Relaxed structures: InGa2B2P5

Films of InGa2B2P5 with (11-20) faces were cut to different thicknesses. Each has the bulk's composition, and bare surfaces. Indices refer to the conventional cell of the ordered crystal (R3m). The in-plane lattice was held at the bulk's, and all atoms relaxed.

InGa2B2P5 (R3m), relaxed in HSE06:
{"group": "R3m", "cell": {"a": 3.651, "c": 45.93}, "sites": [["B", "3a", 0, 0, 0.4003], ["B", "3a", 0, 0, 0.5973], ["Ga", "3a", 0, 0, 0.2017], ["Ga", "3a", 0, 0, 0.7979], ["In", "3a", 0, 0, 0.9987], ["P", "3a", 0, 0, 0.1509], ["P", "3a", 0, 0, 0.358], ["P", "3a", 0, 0, 0.5547], ["P", "3a", 0, 0, 0.7467], ["P", "3a", 0, 0, 0.9437]]}

InGa2B2P5 (R3m), relaxed in r2SCAN+D3(BJ)-ATM:
{"group": "R3m", "cell": {"a": 3.644, "c": 45.797}, "sites": [["B", "3a", 0, 0, 0.4005], ["B", "3a", 0, 0, 0.597], ["Ga", "3a", 0, 0, 0.2015], ["Ga", "3a", 0, 0, 0.7981], ["In", "3a", 0, 0, 0.9987], ["P", "3a", 0, 0, 0.1509], ["P", "3a", 0, 0, 0.3581], ["P", "3a", 0, 0, 0.5544], ["P", "3a", 0, 0, 0.7471], ["P", "3a", 0, 0, 0.9437]]}

The (11-20) surface of InGa2B2P5 (R3m), 3.6 Å film, relaxed in HSE06:
20
Lattice="15.4531 -0.0061 0 -0.8604 6.266 0 0 0 14.8164" pbc="T T F"
P 14.069 0.852 6.057
P 7.997 2.419 6.159
P 4.269 5.966 6.227
P 11.034 4.932 6.834
P 2.013 3.739 6.851
B 12.468 0.518 7.071
Ga 5.954 1.7 7.056
In -0.358 2.884 7.075
B 2.603 5.578 7.114
Ga 8.836 4.281 7.256
Ga 9.266 1.148 7.561
B 3.033 2.445 7.703
B 12.038 3.651 7.746
In -0.789 6.017 7.742
Ga 5.524 4.833 7.761
P 2.443 0.606 7.966
P 11.464 1.799 7.982
P 4.7 2.833 8.589
P 7.567 5.552 8.657
P 13.638 3.985 8.76

The (11-20) surface of InGa2B2P5 (R3m), 3.6 Å film, relaxed in PBEsol:
20
Lattice="15.4174 0 0 -0.856 6.2338 0 0 0 14.8164" pbc="T T F"
P 14.023 0.852 6.042
P 7.976 2.41 6.153
P 4.262 5.939 6.216
P 2.014 3.725 6.849
P 11.008 4.917 6.825
B 12.436 0.524 7.07
Ga 5.95 1.688 7.075
In -0.356 2.863 7.091
B 2.607 5.549 7.115
Ga 8.818 4.26 7.261
Ga 9.246 1.143 7.555
B 3.035 2.432 7.701
B 12.008 3.64 7.746
Ga 5.522 4.805 7.742
In -0.784 5.98 7.725
P 2.442 0.608 7.967
P 11.436 1.801 7.991
P 4.69 2.822 8.6
P 7.548 5.527 8.663
P 13.595 3.969 8.774

The (11-20) surface of InGa2B2P5 (R3m), 3.6 Å film, relaxed in r2SCAN:
20
Lattice="15.4479 -0.0103 0 -0.8619 6.2764 0 0 0 14.8164" pbc="T T F"
P 14.056 0.846 6.051
P 7.996 2.419 6.171
P 4.275 5.986 6.238
P 11.022 4.927 6.837
P 2.012 3.753 6.859
B 12.457 0.505 7.067
Ga 5.961 1.706 7.063
In -0.361 2.886 7.08
B 2.604 5.592 7.115
Ga 8.831 4.281 7.256
Ga 9.262 1.143 7.56
B 3.035 2.454 7.701
B 12.026 3.643 7.75
In -0.792 6.024 7.736
Ga 5.53 4.844 7.753
P 2.443 0.615 7.957
P 11.453 1.789 7.98
P 4.706 2.848 8.578
P 7.565 5.557 8.646
P 13.625 3.985 8.765

The (11-20) surface of InGa2B2P5 (R3m), 3.6 Å film, relaxed in r2SCAN+D3(BJ)-ATM:
20
Lattice="15.4086 -0.0081 0 -0.8588 6.2541 0 0 0 14.8164" pbc="T T F"
P 14.021 0.845 6.045
P 7.975 2.412 6.164
P 4.266 5.966 6.23
P 2.009 3.737 6.848
P 10.996 4.908 6.828
B 12.426 0.504 7.063
Ga 5.944 1.704 7.063
In -0.362 2.879 7.076
B 2.598 5.572 7.111
Ga 8.808 4.269 7.256
Ga 9.237 1.142 7.561
B 3.028 2.445 7.705
In -0.791 6.006 7.74
B 11.997 3.631 7.754
Ga 5.515 4.831 7.754
P 2.438 0.609 7.968
P 11.426 1.781 7.988
P 4.695 2.839 8.586
P 7.546 5.539 8.652
P 13.592 3.972 8.772

The (11-20) surface of InGa2B2P5 (R3m), 5.4 Å film, relaxed in HSE06 (doubtful: the cells may differ in a second way, such as a distortion that only some of them made, so their differences needn't come from the stated change):
30
Lattice="15.4531 -0.0061 0 -0.8604 6.266 0 0 0 16.6329" pbc="T T F"
P 14.08 0.623 6.137
P 8.231 2.072 6.112
P 4.269 5.891 6.217
In 15.046 2.85 6.508
Ga 5.99 1.683 6.684
Ga 8.685 4.174 6.798
P 1.936 3.793 7.211
P 10.914 4.961 7.207
B 12.592 0.502 7.386
B 2.746 5.601 7.374
In 15.421 0.19 8.316
P 2.496 0.618 8.316
Ga 9.095 1.472 8.316
P 11.456 1.783 8.316
B 3.012 2.524 8.316
P 4.898 2.932 8.316
B 11.968 3.7 8.316
P 13.842 4.06 8.316
Ga 5.177 5.265 8.316
P 7.534 5.474 8.316
B 12.592 0.502 9.247
B 2.746 5.601 9.259
P 1.936 3.793 9.422
P 10.914 4.961 9.425
Ga 8.685 4.174 9.835
Ga 5.99 1.683 9.949
In 15.046 2.85 10.125
P 4.269 5.891 10.416
P 14.08 0.623 10.496
P 8.231 2.072 10.521

The (11-20) surface of InGa2B2P5 (R3m), 5.4 Å film, relaxed in PBEsol (doubtful: the cells may differ in a second way, such as a distortion that only some of them made, so their differences needn't come from the stated change):
30
Lattice="15.4174 0 0 -0.856 6.2338 0 0 0 16.6329" pbc="T T F"
P 14.029 0.594 6.142
P 8.221 2.037 6.106
P 4.263 5.849 6.211
In 15.003 2.845 6.485
Ga 5.995 1.667 6.7
Ga 8.66 4.13 6.829
P 1.939 3.779 7.204
P 10.884 4.94 7.199
B 12.544 0.513 7.37
B 2.74 5.586 7.36
In -0.031 0.227 8.316
P 2.503 0.633 8.316
Ga 9.064 1.497 8.316
P 11.43 1.793 8.316
B 3.023 2.527 8.316
P 4.906 2.926 8.316
B 11.95 3.696 8.316
P 13.823 4.052 8.316
Ga 5.172 5.256 8.316
P 7.51 5.46 8.316
B 12.544 0.513 9.263
B 2.74 5.586 9.273
P 1.939 3.779 9.428
P 10.884 4.94 9.434
Ga 8.66 4.13 9.804
Ga 5.995 1.667 9.933
In 15.003 2.845 10.148
P 4.263 5.849 10.422
P 14.029 0.594 10.491
P 8.221 2.037 10.527

The (11-20) surface of InGa2B2P5 (R3m), 5.4 Å film, relaxed in r2SCAN (doubtful: the cells may differ in a second way, such as a distortion that only some of them made, so their differences needn't come from the stated change):
30
Lattice="15.4479 -0.0103 0 -0.8619 6.2764 0 0 0 16.6329" pbc="T T F"
P 14.06 0.606 6.137
P 8.226 2.077 6.116
P 4.278 5.902 6.224
In 15.034 2.856 6.476
Ga 5.997 1.686 6.685
Ga 8.674 4.173 6.812
P 1.943 3.804 7.207
P 10.901 4.955 7.203
B 12.571 0.496 7.372
B 2.745 5.618 7.365
In 15.409 0.191 8.316
P 2.502 0.628 8.316
Ga 9.083 1.482 8.316
P 11.447 1.779 8.316
B 3.023 2.536 8.316
P 4.913 2.934 8.316
B 11.968 3.695 8.316
P 13.845 4.052 8.316
Ga 5.19 5.267 8.316
P 7.529 5.489 8.316
B 12.571 0.496 9.261
B 2.745 5.618 9.268
P 1.943 3.804 9.425
P 10.901 4.955 9.43
Ga 8.674 4.173 9.821
Ga 5.997 1.686 9.947
In 15.034 2.856 10.157
P 4.278 5.902 10.409
P 14.06 0.606 10.496
P 8.226 2.077 10.517

The (11-20) surface of InGa2B2P5 (R3m), 5.4 Å film, relaxed in r2SCAN+D3(BJ)-ATM (doubtful: the cells may differ in a second way, such as a distortion that only some of them made, so their differences needn't come from the stated change):
30
Lattice="15.4086 -0.0081 0 -0.8588 6.2541 0 0 0 16.6329" pbc="T T F"
P 14.025 0.603 6.136
P 8.209 2.067 6.115
P 4.268 5.881 6.222
In 14.995 2.85 6.472
Ga 5.982 1.683 6.684
Ga 8.65 4.161 6.811
P 1.937 3.789 7.207
P 10.872 4.938 7.204
B 12.538 0.496 7.371
B 2.739 5.598 7.365
In 15.372 0.196 8.316
P 2.496 0.627 8.316
Ga 9.059 1.481 8.316
P 11.417 1.774 8.316
B 3.019 2.525 8.316
P 4.904 2.926 8.316
B 11.94 3.683 8.316
P 13.813 4.038 8.316
Ga 5.175 5.254 8.316
P 7.508 5.471 8.316
B 12.538 0.496 9.262
B 2.739 5.598 9.267
P 1.937 3.789 9.426
P 10.872 4.938 9.429
Ga 8.65 4.161 9.822
Ga 5.982 1.683 9.949
In 14.995 2.85 10.161
P 4.268 5.881 10.411
P 14.025 0.603 10.497
P 8.209 2.067 10.518

The (11-20) surface of InGa2B2P5 (R3m), 7.3 Å film, relaxed in HSE06:
40
Lattice="15.4531 -0.0061 0 -0.8604 6.266 0 0 0 18.4493" pbc="T T F"
P 14.018 0.772 5.948
P 8.196 2.175 6.071
P 4.244 5.875 6.167
In -0.331 2.942 6.627
Ga 5.978 1.703 6.729
P 2.15 3.614 6.757
P 11.189 4.82 6.769
Ga 8.928 4.22 6.863
B 12.461 0.503 7.053
B 2.598 5.544 7.097
In 15.412 0.063 8.024
Ga 9.115 1.375 8.115
Ga 5.308 5.094 8.154
P 2.505 0.444 8.345
P 11.515 1.654 8.349
P 4.759 2.854 8.347
P 7.641 5.411 8.341
B 2.803 2.581 8.383
B 11.826 3.793 8.419
P 13.767 4.029 8.379
B 12.257 0.66 10.03
P 14.198 0.896 10.07
P 8.072 2.278 10.108
P 2.075 3.577 10.104
P 11.085 4.787 10.1
B 2.373 5.714 10.066
P 4.329 5.987 10.103
Ga 5.738 1.961 10.295
Ga 8.685 4.508 10.334
In 14.982 3.196 10.426
B 3.028 2.411 11.352
B 12.031 3.636 11.397
Ga 9.358 1.087 11.587
P 2.58 0.481 11.693
P 11.62 1.687 11.68
Ga 5.547 4.836 11.72
In -0.762 6.075 11.822
P 4.674 2.742 12.282
P 7.766 5.308 12.378
P 13.588 3.905 12.501

The (11-20) surface of InGa2B2P5 (R3m), 7.3 Å film, relaxed in PBEsol:
40
Lattice="15.4174 0 0 -0.856 6.2338 0 0 0 18.4493" pbc="T T F"
P 13.96 0.744 5.944
P 8.183 2.155 6.069
P 4.238 5.829 6.166
In -0.329 2.9 6.647
Ga 5.976 1.682 6.747
P 2.148 3.608 6.778
P 11.164 4.811 6.788
Ga 8.908 4.187 6.888
B 12.415 0.513 7.065
B 2.596 5.523 7.111
In 15.387 0.076 8.015
Ga 9.097 1.387 8.12
Ga 5.301 5.081 8.157
P 4.752 2.845 8.349
P 7.626 5.396 8.347
P 2.51 0.456 8.351
P 11.485 1.663 8.354
B 2.802 2.571 8.391
B 11.798 3.778 8.431
P 13.733 4.014 8.392
B 12.226 0.661 10.018
P 14.161 0.897 10.058
P 8.054 2.279 10.102
P 2.082 3.573 10.099
P 11.057 4.78 10.095
B 2.374 5.688 10.058
P 4.324 5.962 10.1
Ga 5.729 1.964 10.293
Ga 8.669 4.504 10.329
In 14.959 3.193 10.434
B 3.024 2.406 11.338
B 11.987 3.63 11.384
Ga 9.336 1.07 11.561
P 2.576 0.492 11.671
P 11.592 1.694 11.661
Ga 5.548 4.799 11.702
In -0.757 6.017 11.802
P 4.666 2.713 12.283
P 7.755 5.272 12.38
P 13.532 3.861 12.505

The (11-20) surface of InGa2B2P5 (R3m), 7.3 Å film, relaxed in r2SCAN:
40
Lattice="15.4479 -0.0103 0 -0.8619 6.2764 0 0 0 18.4493" pbc="T T F"
P 13.998 0.763 5.937
P 8.193 2.174 6.082
P 4.261 5.887 6.18
In -0.339 2.941 6.624
Ga 5.983 1.705 6.737
P 2.144 3.626 6.754
P 11.164 4.821 6.765
Ga 8.913 4.216 6.869
B 12.437 0.492 7.037
B 2.6 5.552 7.087
In 15.409 0.065 8.011
Ga 9.111 1.374 8.121
Ga 5.318 5.104 8.16
P 2.51 0.444 8.332
P 11.503 1.645 8.338
P 4.771 2.865 8.345
P 7.643 5.421 8.339
B 2.814 2.591 8.373
B 11.822 3.797 8.413
P 13.763 4.036 8.383
B 12.253 0.659 10.036
P 14.194 0.898 10.066
P 8.074 2.283 10.11
P 2.079 3.582 10.117
P 11.072 4.783 10.111
B 2.383 5.73 10.076
P 4.34 6.003 10.105
Ga 5.749 1.966 10.289
Ga 8.68 4.512 10.328
In 14.978 3.203 10.439
B 3.031 2.413 11.362
B 12.006 3.63 11.412
Ga 9.343 1.078 11.58
P 2.575 0.487 11.695
P 11.595 1.683 11.684
Ga 5.552 4.843 11.712
In -0.77 6.079 11.825
P 4.692 2.749 12.269
P 7.762 5.312 12.367
P 13.567 3.901 12.512

The (11-20) surface of InGa2B2P5 (R3m), 7.3 Å film, relaxed in r2SCAN+D3(BJ)-ATM:
40
Lattice="15.4086 -0.0081 0 -0.8588 6.2541 0 0 0 18.4493" pbc="T T F"
P 13.963 0.764 5.939
P 8.174 2.164 6.082
P 4.253 5.866 6.179
In -0.338 2.934 6.63
Ga 5.968 1.701 6.741
P 2.141 3.608 6.757
P 11.137 4.803 6.77
Ga 8.89 4.202 6.872
B 12.405 0.493 7.039
B 2.595 5.531 7.088
In 15.372 0.071 8.012
Ga 9.088 1.373 8.122
Ga 5.305 5.09 8.16
P 2.505 0.442 8.335
P 11.472 1.641 8.341
P 4.76 2.856 8.348
P 7.624 5.403 8.343
B 2.806 2.578 8.376
B 11.788 3.782 8.417
P 13.726 4.026 8.387
B 12.218 0.655 10.032
P 14.156 0.899 10.063
P 8.053 2.276 10.106
P 2.076 3.569 10.114
P 11.042 4.768 10.109
B 2.377 5.705 10.073
P 4.33 5.983 10.101
Ga 5.734 1.963 10.289
Ga 8.659 4.5 10.327
In 14.942 3.198 10.437
B 3.024 2.404 11.361
B 11.976 3.62 11.41
Ga 9.319 1.075 11.577
P 2.57 0.481 11.692
P 11.566 1.676 11.679
Ga 5.539 4.828 11.708
In -0.768 6.061 11.819
P 4.682 2.738 12.271
P 7.744 5.291 12.367
P 13.534 3.891 12.511
